Crystal record: Mg2Mn2Ni11In7 (C2/m)

The starting structure is that of Ni13In9 (C2/m), with the Ni on one of its sites replaced by Mn, and the In on one of its sites replaced by Mg.

VASP relaxed the atoms and the lattice in PBE, with PBE PAW potentials (Mg, Mn_pv, Ni_pv, In_d), a 520 eV cutoff, Gaussian smearing of 0.1 eV and 5×5×4 k-points along the computed cell's own vectors. The spins are collinear and spin–orbit coupling is left out, so no moment has an orbital part. An atom's moment is the part within a sphere round it, so the atoms' moments needn't add up to the cell's. In a test, such moments on V to Ni lay typically 0.2 to 0.4 μB from measured ordered moments. In a test, a search of spin orders like the one below ended with antiparallel spins for three in four known antiferromagnets, and with parallel ones for seven in eight ferromagnets.

Computing times, on virtual CPUs of a shared Intel Xeon server
Method | k-points | Work | Runs | Total CPU time
PBE (VASP) | 5×5×4 | 1 cell of 22 atoms, relaxed | 3 | 8 h
A total includes any relaxation, mostly from another method's geometry, and further runs for band edges, spin states, other properties or references, whose cells and meshes can differ.

The PBE formation energy is against the pure elements, each relaxed by the same method, and has no fitted corrections. In a test on known compounds, such values lay typically 0.05 eV per atom from measured enthalpies, and over 0.18 in one case of ten. It doesn't show whether the crystal is stable against other compounds.

Property | Method and value
Net spin moment of the 22-atom cell | PBE gives 8.28 μB
Formation energy | PBE gives −0.068 eV/atom
Volume | PBE gives 15.14 Å³ per atom

In PBE the state given has parallel spins, and no gap or one of under 0.1 eV. Its spins started with sizes of 4 μB on Mn and 1.5 μB on Ni. The crystal was first relaxed from a start with parallel spins, and one other pattern of signs was then tried at that geometry. The first state is the one given. The other had antiparallel spins that cancel, and lay 55 meV per atom of Mn above it. An order that wasn't tried may lie lower. The relaxation kept the symmetry of the atoms and their starting spins. Any distortions of under 0.02 Å were then averaged out.

The crystal is monoclinic, C2/m (No. 12), with a = 10.447 Å, b = 8.584 Å, c = 9.065 Å, β = 125.0°. These and the sites are of the conventional cell, and the computed one has 22 atoms.

Element | Site | Position | Spin moment in PBE (μB)
Mg | 4i | 0.1786, 0, 0.6245 | −0.02
Mn | 4h | 0, 0.2872, 1/2 | 3.47
Ni | 8j | 0.1998, 0.2600, 0.1666 | 0.09
Ni | 4f | 1/4, 1/4, 1/2 | 0.28
Ni | 4i | 0.5433, 0, 0.3288 | 0.32
Ni | 4i | 0.2641, 0, 0.0255 | 0.02
Ni | 2a | 0, 0, 0 | −0.08
In | 8j | 0.4559, 0.2907, 0.1839 | −0.02
In | 4i | 0.2604, 0, 0.3252 | −0.02
In | 2b | 0, 1/2, 0 | −0.01